Relaxed structures: Fe3Co3Pd2Ni4

A uniaxial stress strained Fe3Co3Pd2Ni4 along [100]. Positive strain is tensile. Indices refer to the conventional cell of the ordered crystal (Cm). The atoms and the rest of the lattice relaxed, so that the only stress is the imposed one.

Fe3Co3Pd2Ni4 (Cm), +1.2% uniaxial strain along [100], spin-polarized, relaxed in PBEsol (VASP):
{"group": "Cm", "cell": {"a": 4.417, "b": 7.55, "c": 8.372, "beta": 100.31}, "sites": [["Co", "2a", 0.3417, 0.5, 0.5039], ["Co", "4b", 0.0825, 0.1655, 0.7452], ["Fe", "2a", 0.3307, 0, 0.0001], ["Fe", "4b", 0.3321, 0.327, 0.0004], ["Ni", "4b", 0.083, 0.3345, 0.2507], ["Ni", "4b", 0.3328, 0.1742, 0.501], ["Pd", "2a", 0.0834, 0.5, 0.7494], ["Pd", "2a", 0.0834, 0, 0.252]]}

Fe3Co3Pd2Ni4 (Cm), +2.4% uniaxial strain along [100], spin-polarized, relaxed in PBEsol (VASP):
{"group": "Cm", "cell": {"a": 4.47, "b": 7.514, "c": 8.346, "beta": 100.03}, "sites": [["Co", "2a", 0.342, 0.5, 0.5037], ["Co", "4b", 0.082, 0.1645, 0.7455], ["Fe", "2a", 0.3315, 0, 0.0003], ["Fe", "4b", 0.3325, 0.3268, 0.0003], ["Ni", "4b", 0.0832, 0.3353, 0.2507], ["Ni", "4b", 0.3324, 0.1744, 0.5011], ["Pd", "2a", 0.0829, 0.5, 0.7491], ["Pd", "2a", 0.0835, 0, 0.2518]]}

Fe3Co3Pd2Ni4 (Cm), +3.6% uniaxial strain along [100], spin-polarized, relaxed in PBEsol (VASP):
{"group": "Cm", "cell": {"a": 4.522, "b": 7.484, "c": 8.318, "beta": 99.8}, "sites": [["Co", "2a", 0.3425, 0.5, 0.5034], ["Co", "4b", 0.0816, 0.1635, 0.7459], ["Fe", "2a", 0.3323, 0, 0.0004], ["Fe", "4b", 0.3327, 0.3265, 0.0002], ["Ni", "4b", 0.0834, 0.336, 0.2507], ["Ni", "4b", 0.3317, 0.1747, 0.5011], ["Pd", "2a", 0.0826, 0.5, 0.7488], ["Pd", "2a", 0.0837, 0, 0.2516]]}

Fe3Co3Pd2Ni4 (Cm), +3.6% uniaxial strain along [100], other dimensions held, spin-polarized, relaxed in PBEsol (VASP):
{"group": "Cm", "cell": {"a": 4.522, "b": 7.592, "c": 8.408, "beta": 101.0}, "sites": [["Co", "2a", 0.3434, 0.5, 0.5039], ["Co", "4b", 0.0853, 0.1645, 0.7454], ["Fe", "2a", 0.3298, 0, 0.9998], ["Fe", "4b", 0.3305, 0.3262, 0.0006], ["Ni", "4b", 0.0824, 0.3354, 0.2506], ["Ni", "4b", 0.331, 0.1752, 0.5013], ["Pd", "2a", 0.083, 0, 0.2517], ["Pd", "2a", 0.0856, 0.5, 0.7489]]}
